Relaxed structures: ZnSiO3

In ZnSiO3, one O atom in 24 (site 1 of 3) was replaced by S or Se. All runs used one cell of 40 atoms, in which the atoms and the lattice relaxed.

ZnSiO3 (Ibam), relaxed in r2SCAN:
{"group": "Ibam", "cell": {"a": 9.358, "b": 10.864, "c": 5.475}, "sites": [["O", "8f", 0.2423, 0.5, 0.25], ["O", "8j", 0.1062, 0.1587, 0], ["O", "8j", 0.1072, 0.3314, 0.5], ["Si", "8j", 0.2466, 0.4193, 0.5], ["Zn", "8g", 0, 0.2456, 0.25]]}

ZnSiO3 (Ibam), relaxed in r2SCAN+D4:
{"group": "Ibam", "cell": {"a": 9.341, "b": 10.819, "c": 5.476}, "sites": [["O", "8f", 0.2387, 0.5, 0.25], ["O", "8j", 0.1057, 0.1563, 0], ["O", "8j", 0.1073, 0.3291, 0.5], ["Si", "8j", 0.2451, 0.4194, 0.5], ["Zn", "8g", 0, 0.2436, 0.25]]}

S substituting for O (site 1 of 3) in ZnSiO3 (Ibam), 1 in 24, relaxed in r2SCAN:
40
Lattice="-3.0378 -5.0849 -4.5687 5.4639 -5.0215 -0.3376 -8.0347 -5.0781 5.156" pbc="T T T"
O -2.089 -7.234 -4.094
Si -1.221 -5.933 -3.65
O 0.159 -6.3 -2.892
O -5.245 -7.3 -2.611
O -2.135 -5.055 -2.618
O -0.922 -10.158 -1.981
O 2.245 -7.914 -1.98
O -3.239 -8.957 -1.617
Zn 0.66 -7.11 -1.198
Si -2.42 -4.244 -1.229
Zn 0.614 -3.082 -1.207
Si -1.8 -9.273 -0.931
Zn -4.921 -8.236 -0.906
O -0.971 -7.936 -0.574
O -0.999 -3.93 -0.492
O -6.729 -8.685 -0.287
O -3.407 -5.042 -0.202
O -8.861 -10.219 0.136
O 3.293 -5.095 0.137
S -4.809 -10.756 0.544
O -1.996 -10.036 0.514
O 0.975 -6.266 0.53
O -4.619 -7.197 0.736
Si -3.74 -5.901 1.146
Zn -0.683 -7.066 1.15
Si 2.402 -5.922 1.228
Zn -0.614 -3.03 1.226
Zn -6.282 -12.176 1.492
Zn -6.186 -8.082 1.482
Si -2.964 -10.812 1.565
O -2.321 -6.296 1.812
O -7.759 -7.206 2.272
O -4.583 -5.089 2.279
O -0.564 -8.119 2.77
O -3.343 -10.063 2.961
O -5.827 -9.008 3.184
Zn -2.098 -7.256 3.5
Si -5.009 -4.244 3.606
Si -4.427 -9.323 3.948
O -3.663 -7.968 4.383

S substituting for O (site 1 of 3) in ZnSiO3 (Ibam), 1 in 24, relaxed in PBEsol:
40
Lattice="-3.0278 -5.3453 -4.5903 5.418 -5.2583 -0.3431 -7.9912 -5.3392 5.1701" pbc="T T T"
O -2.125 -7.411 -4.137
Si -1.129 -6.227 -3.609
O 0.196 -6.798 -2.875
O -5.169 -7.472 -2.639
O -1.956 -5.324 -2.521
O -1.134 -10.665 -2.109
O 2.217 -8.453 -2
O -3.328 -9.268 -1.633
Zn 0.653 -7.643 -1.204
Si -2.295 -4.461 -1.174
Zn 0.613 -3.01 -1.22
Si -1.905 -9.758 -0.991
Si -7.902 -9.827 -0.909
Zn -4.92 -8.381 -0.937
O -0.947 -8.516 -0.588
O -0.905 -3.977 -0.46
O -6.638 -9.019 -0.279
O -3.203 -5.28 -0.085
O 3.033 -5.325 0.004
O -8.627 -10.73 0.244
O -2.134 -10.553 0.433
S -4.935 -11.399 0.467
O 0.884 -6.771 0.509
O -4.703 -7.328 0.686
Zn -0.697 -7.697 1.151
Si -3.644 -6.2 1.196
Si 2.265 -6.197 1.155
Zn -0.593 -3.032 1.232
Zn -6.214 -12.933 1.498
Si -3.094 -11.337 1.496
Zn -6.194 -8.294 1.463
O -2.308 -6.877 1.811
O -7.773 -7.458 2.258
O -4.367 -5.349 2.393
O -0.584 -8.707 2.792
O -3.482 -10.554 2.874
O -5.833 -9.235 3.134
Zn -2.056 -7.739 3.544
Si -4.49 -9.763 3.902
O -3.572 -8.544 4.449

Se substituting for O (site 1 of 3) in ZnSiO3 (Ibam), 1 in 24, relaxed in r2SCAN:
40
Lattice="-3.074 -5.3027 -4.588 5.4481 -5.2017 -0.3267 -8.0453 -5.3042 5.1319" pbc="T T T"
O -2.145 -7.369 -4.125
Si -1.17 -6.173 -3.604
O 0.149 -6.714 -2.855
O -5.24 -7.461 -2.649
O -2.011 -5.265 -2.536
O -1.113 -10.564 -2.084
O 2.233 -8.336 -1.972
O -3.313 -9.183 -1.619
Zn 0.663 -7.523 -1.179
Si -2.334 -4.416 -1.179
Zn 0.616 -3.028 -1.205
Si -8.014 -9.749 -0.951
Si -1.888 -9.649 -0.982
Zn -4.983 -8.385 -0.947
O -0.949 -8.4 -0.6
O -0.939 -3.962 -0.466
O -6.787 -8.885 -0.341
O -3.255 -5.235 -0.108
O 3.068 -5.311 0.02
O -8.716 -10.65 0.213
Se -4.985 -11.208 0.387
O -2.095 -10.427 0.454
O 0.9 -6.682 0.552
O -4.767 -7.282 0.655
Zn -0.71 -7.581 1.149
Si -3.708 -6.163 1.157
Si 2.297 -6.153 1.185
Zn -0.584 -3.019 1.235
Zn -6.256 -8.268 1.427
Zn -6.313 -12.818 1.481
Si -3.052 -11.208 1.51
O -2.383 -6.858 1.754
O -7.797 -7.39 2.255
O -4.403 -5.319 2.369
O -0.644 -8.668 2.745
O -3.472 -10.438 2.881
O -5.879 -9.216 3.107
Zn -2.156 -7.758 3.473
Si -4.538 -9.702 3.889
O -3.678 -8.453 4.437

Se substituting for O (site 1 of 3) in ZnSiO3 (Ibam), 1 in 24, relaxed in PBEsol:
40
Lattice="-3.0627 -5.4265 -4.6002 5.4262 -5.3097 -0.3418 -8.0313 -5.4195 5.146" pbc="T T T"
O -2.167 -7.43 -4.152
Si -1.114 -6.307 -3.591
O 0.173 -6.967 -2.869
O -5.209 -7.519 -2.662
O -1.893 -5.388 -2.482
O -1.249 -10.797 -2.164
O 2.223 -8.597 -1.989
O -3.367 -9.308 -1.631
Zn 0.659 -7.786 -1.196
Zn 0.622 -2.984 -1.212
Si -2.257 -4.517 -1.146
Si -1.954 -9.869 -1.02
Zn -4.978 -8.426 -0.959
Si -7.924 -9.978 -0.92
O -0.938 -8.68 -0.615
O -0.881 -3.97 -0.444
O -6.719 -9.054 -0.325
O 2.91 -5.41 -0.062
O -3.126 -5.355 -0.04
Se -5.067 -11.513 0.328
O -8.598 -10.877 0.267
O -2.182 -10.663 0.406
O 0.844 -6.923 0.525
O -4.812 -7.307 0.629
Zn -0.732 -7.872 1.136
Si 2.207 -6.273 1.134
Si -3.657 -6.301 1.188
Zn -0.585 -2.991 1.236
Zn -6.251 -8.342 1.422
Zn -6.271 -13.175 1.479
Si -3.138 -11.46 1.461
O -2.401 -7.15 1.754
O -7.816 -7.516 2.243
O -4.288 -5.437 2.429
O -3.566 -10.682 2.829
O -0.628 -8.928 2.751
O -5.87 -9.279 3.093
Zn -2.121 -7.993 3.501
Si -4.572 -9.902 3.867
O -3.601 -8.762 4.481

Se substituting for O (site 1 of 3) in ZnSiO3 (Ibam), 1 in 24, relaxed in r2SCAN+D4:
40
Lattice="-3.0604 -5.0837 -4.5704 5.4699 -5.0041 -0.3363 -8.0644 -5.0801 5.143" pbc="T T T"
O -2.12 -7.223 -4.102
Si -1.248 -5.927 -3.652
Si -0.652 -10.999 -3.328
O 0.124 -6.301 -2.885
O -5.281 -7.323 -2.617
O -2.161 -5.038 -2.626
O -0.917 -10.141 -1.972
O 2.246 -7.879 -1.972
O -3.228 -8.918 -1.614
Zn 0.667 -7.064 -1.186
Si -2.436 -4.235 -1.23
Zn 0.614 -3.104 -1.196
Si -1.789 -9.241 -0.929
Zn -4.953 -8.234 -0.908
O -0.955 -7.909 -0.575
O -1.013 -3.935 -0.49
O -6.813 -8.605 -0.316
O -3.435 -5.03 -0.215
O -8.896 -10.213 0.129
O 3.308 -5.109 0.144
Se -4.874 -10.687 0.474
O -1.975 -10.002 0.523
O 0.973 -6.229 0.545
O -4.669 -7.179 0.723
Zn -0.686 -7.025 1.149
Si -3.772 -5.896 1.127
Zn -0.613 -3.029 1.228
Zn -6.363 -12.204 1.477
Zn -6.213 -8.104 1.47
Si -2.933 -10.783 1.576
O -2.356 -6.318 1.775
O -7.749 -7.195 2.289
O -4.583 -5.088 2.283
O -0.625 -8.143 2.726
O -3.345 -10.038 2.966
O -5.874 -9.054 3.173
Zn -2.186 -7.335 3.436
Si -5.039 -4.234 3.592
Si -4.471 -9.34 3.939
O -3.747 -7.962 4.367

Se substituting for O (site 1 of 3) in ZnSiO3 (Ibam), 1 in 24, relaxed in HSE06:
40
Lattice="-3.0875 -5.499 -4.6089 5.429 -5.3695 -0.3281 -8.0367 -5.4934 5.1175" pbc="T T T"
O -2.199 -7.427 -4.163
Si -1.1 -6.373 -3.582
O 0.141 -7.124 -2.889
O -5.246 -7.52 -2.678
O -1.813 -5.451 -2.439
O -1.36 -10.903 -2.223
O 2.181 -8.801 -1.969
O -3.379 -9.328 -1.643
Zn 0.637 -7.911 -1.198
Zn 0.613 -2.943 -1.208
Si -2.006 -9.971 -1.053
Si -2.235 -4.584 -1.122
Zn -5.004 -8.441 -0.983
Si -7.891 -10.124 -0.927
O -0.936 -8.856 -0.615
O -0.902 -3.934 -0.446
O -6.706 -9.182 -0.339
O 2.815 -5.478 -0.112
O -3.028 -5.46 0.004
Se -5.098 -11.787 0.295
O -8.555 -11.003 0.277
O -2.283 -10.776 0.35
O 0.834 -7.048 0.529
O -4.822 -7.332 0.62
Zn -0.738 -8.027 1.134
Si 2.158 -6.324 1.116
Si -3.628 -6.398 1.201
Zn -0.593 -2.938 1.231
Si -3.188 -11.596 1.416
Zn -6.265 -8.397 1.395
Zn -6.308 -13.453 1.46
O -2.433 -7.333 1.745
O -7.814 -7.537 2.214
O -4.217 -5.522 2.45
O -3.661 -10.811 2.756
O -0.572 -9.09 2.751
O -5.874 -9.323 3.082
Zn -2.12 -8.212 3.478
Si -4.621 -10.037 3.828
O -3.594 -8.983 4.476
